Relaxed structures: Sc6ZnAl5

One point defect at a time was put into Sc6ZnAl5: Al vacancy (site 3 of 3); Sc vacancy (14-fold site); N interstitial. The perfect cell has 36 atoms. Its lattice was held, and the atoms relaxed.

A neutral Al vacancy (site 3 of 3) in Sc6ZnAl5 (Cmmm), 36-atom cell, relaxed in r2SCAN:
35
Lattice="-4.7518 0 6.7531 7.1277 -7.1308 0 7.1277 7.1308 0" pbc="T T T"
Al 7.024 -4.742 0.034
Al 4.752 -2.465 0
Zn 2.339 -0.06 0.006
Zn 11.88 0.123 0
Al 4.752 2.401 0
Al 7.155 4.782 0.002
Sc 4.733 -0.013 1.627
Sc 4.735 4.811 1.643
Sc 7.131 -2.362 1.675
Sc 0.003 0.017 1.657
Sc 9.514 0.078 1.73
Sc 2.359 2.346 1.675
Sc 7.239 2.341 1.67
Sc 4.643 -4.774 1.819
Sc 2.386 -2.456 1.754
Al 7.109 -0.004 3.344
Al 4.788 2.396 3.322
Al 7.107 4.747 3.337
Al 7.092 -4.735 3.431
Al 4.773 -2.383 3.416
Al -2.357 -0.004 3.409
Al 2.376 -0.03 3.377
Al 2.376 4.752 3.377
Sc 7.237 2.357 4.934
Sc 2.365 -2.456 4.999
Sc 9.493 0.078 5.023
Sc 4.64 -4.79 5.083
Sc 7.144 -2.32 5.11
Sc 0.019 -0.013 5.126
Sc 4.749 0.017 5.096
Sc 2.393 2.346 5.078
Sc 4.748 4.769 5.078
Zn 2.412 -0.06 6.748
Al 4.856 2.389 6.719
Al 4.725 -2.349 6.751

A neutral Al vacancy (site 3 of 3) in Sc6ZnAl5 (Cmmm), 36-atom cell, relaxed in PBEsol:
35
Lattice="-4.7163 0 6.695 7.0744 -7.0778 0 7.0744 7.0778 0" pbc="T T T"
Al 6.967 -4.708 0.047
Al 4.716 -2.449 0
Al 9.406 -2.331 -0.001
Zn 2.322 -0.06 0.005
Zn 11.791 0.128 0
Al 4.716 2.384 0
Al 7.101 4.746 0.001
Sc 0.004 0.016 1.64
Sc 4.695 -0.013 1.609
Sc 4.698 4.778 1.626
Sc 2.369 -2.445 1.742
Sc 7.079 -2.344 1.659
Sc 9.444 0.083 1.718
Sc 2.342 2.327 1.663
Sc 7.195 2.324 1.655
Sc 4.595 -4.738 1.813
Al 2.358 -0.034 3.348
Al 7.048 -0.008 3.314
Al 4.757 2.378 3.295
Al 2.358 4.719 3.348
Al 7.048 4.718 3.308
Al 7.034 -4.7 3.4
Al 4.743 -2.36 3.387
Al -2.332 -0.008 3.381
Sc 7.196 2.34 4.882
Sc 4.596 -4.754 5.04
Sc 2.348 -2.445 4.953
Sc 9.421 0.083 4.977
Sc 2.374 2.327 5.032
Sc 4.712 4.734 5.036
Sc 7.092 -2.3 5.069
Sc 0.021 -0.013 5.086
Sc 4.712 0.016 5.055
Al 4.824 2.37 6.648
Zn 2.394 -0.06 6.69

A neutral Sc vacancy (14-fold site) in Sc6ZnAl5 (Cmmm), 36-atom cell, relaxed in r2SCAN:
35
Lattice="-4.7518 0 6.7531 7.1277 -7.1308 0 7.1277 7.1308 0" pbc="T T T"
Al 4.742 -2.407 0.012
Al 4.742 2.407 0.012
Al 7.138 -4.988 0.107
Zn 7.111 0 0.095
Al 7.138 4.988 0.107
Zn 2.01 0 0.224
Zn 12.275 0 0.166
Sc 9.612 0 1.595
Sc 4.723 -4.768 1.652
Sc 7.126 -2.455 1.662
Sc 2.401 -2.354 1.683
Sc 4.646 0 1.719
Sc 2.401 2.354 1.683
Sc 7.126 2.455 1.662
Sc 4.723 4.768 1.652
Al -2.108 0 3.211
Al 2.381 -4.73 3.342
Al -0.016 -2.187 3.297
Al 2.102 0 3.305
Al 7.149 0 3.271
Al -0.016 2.187 3.297
Al 2.381 4.73 3.342
Al 4.76 -2.437 3.421
Al 4.76 2.437 3.421
Sc 9.563 0 4.935
Sc 4.743 -4.877 5.073
Sc 2.335 -2.35 5.062
Sc 7.175 -2.322 5.082
Sc 4.759 0 5.079
Sc 7.175 2.322 5.082
Sc 2.335 2.35 5.062
Sc 4.743 4.877 5.073
Sc -0.066 0 5.248
Al 4.747 -2.426 6.694
Al 4.747 2.426 6.694

A neutral Sc vacancy (14-fold site) in Sc6ZnAl5 (Cmmm), 36-atom cell, relaxed in PBEsol:
35
Lattice="-4.7163 0 6.695 7.0744 -7.0778 0 7.0744 7.0778 0" pbc="T T T"
Al 4.707 -2.388 0.009
Al 4.707 2.388 0.009
Al 7.084 -4.96 0.118
Zn 7.055 0 0.089
Al 7.084 4.96 0.118
Zn 1.993 0 0.233
Zn 12.185 0 0.17
Sc 4.684 -4.729 1.637
Sc 7.073 -2.435 1.644
Sc 9.539 0 1.574
Sc 7.073 2.435 1.644
Sc 4.684 4.729 1.637
Sc 2.388 -2.34 1.67
Sc 4.612 0 1.702
Sc 2.388 2.34 1.67
Al -2.089 0 3.173
Al 7.097 0 3.243
Al 9.435 -2.379 3.312
Al -0.016 -2.172 3.264
Al 2.083 0 3.272
Al -0.016 2.172 3.264
Al 9.435 2.379 3.312
Al 4.728 -2.417 3.393
Al 4.728 2.417 3.393
Sc 9.496 0 4.891
Sc 4.705 -4.844 5.031
Sc 2.318 -2.338 5.021
Sc 7.123 -2.305 5.04
Sc 4.723 0 5.036
Sc 2.318 2.338 5.021
Sc 7.123 2.305 5.04
Sc 4.705 4.844 5.031
Sc -0.071 0 5.202
Al 4.711 -2.409 6.635
Al 4.711 2.409 6.635

A neutral N interstitial in Sc6ZnAl5 (Cmmm), 36-atom cell, relaxed in r2SCAN:
37
Lattice="-4.7518 0 6.7531 7.1277 -7.1308 0 7.1277 7.1308 0" pbc="T T T"
Al 7.037 -4.727 0.002
Zn 11.937 -0.044 0.002
Al 4.775 -2.451 0.078
Zn 7.198 -0.033 0.098
Al 9.446 2.367 0.078
Sc 2.341 -2.321 1.646
Sc 0.031 -0.01 1.607
Sc 4.728 0.004 1.632
Sc 2.334 2.321 1.638
Sc 7.027 2.362 1.634
Sc 4.75 4.734 1.65
Sc 7.148 -2.373 1.726
Sc 4.671 -4.878 1.794
Sc 9.594 0.009 1.781
Al 4.696 -2.369 3.344
Al 7.085 0.051 3.349
Al 9.311 2.501 3.341
Al -2.221 -0.147 3.404
Al 2.391 0.004 3.375
N 10.658 1.163 3.376
Al -0.009 2.316 3.41
Al 4.685 2.356 3.379
Al 2.424 4.671 3.412
Al 7.119 4.729 3.374
Sc 4.619 -4.832 4.959
Sc 7.098 -2.34 5.028
Sc 9.545 0.059 4.969
Sc 2.362 -2.336 5.098
Sc 0.053 -0.045 5.139
Sc 4.742 -0.01 5.138
Sc 2.353 2.307 5.108
Sc 7.05 2.33 5.119
Sc 4.774 4.725 5.112
Zn -2.358 -0.003 6.661
Al -0.102 2.389 6.668
Al 2.347 4.77 6.677
Al 4.747 -2.41 6.751

A neutral N interstitial in Sc6ZnAl5 (Cmmm), 36-atom cell, relaxed in PBEsol:
37
Lattice="-4.7163 0 6.695 7.0744 -7.0778 0 7.0744 7.0778 0" pbc="T T T"
Al 6.98 -4.691 0.001
Zn 11.854 -0.045 0.001
Al 4.739 -2.435 0.077
Zn 7.157 -0.031 0.104
Al 9.371 2.345 0.083
Sc 2.322 -2.297 1.626
Sc 0.04 -0.008 1.589
Sc 4.696 0.004 1.614
Sc 2.313 2.303 1.622
Sc 6.964 2.346 1.615
Sc 4.712 4.695 1.634
Sc 7.093 -2.356 1.712
Sc 4.631 -4.846 1.781
Sc 9.531 0.008 1.769
Al 4.659 -2.351 3.314
Al 2.38 0.006 3.346
Al 7.037 0.05 3.318
N 10.58 1.154 3.347
Al 9.224 2.495 3.31
Al 7.065 4.695 3.345
Al -2.184 -0.155 3.378
Al -0.013 2.298 3.382
Al 4.644 2.335 3.35
Al 2.402 4.637 3.384
Sc 4.576 -4.795 4.913
Sc 9.479 0.061 4.923
Sc 7.041 -2.322 4.985
Sc 2.345 -2.313 5.058
Sc 0.066 -0.046 5.102
Sc 4.711 -0.01 5.095
Sc 2.332 2.288 5.067
Sc 6.989 2.311 5.078
Sc 4.737 4.685 5.072
Zn -2.332 0.002 6.597
Al -0.11 2.37 6.607
Al 2.325 4.736 6.618
Al 4.709 -2.391 6.694
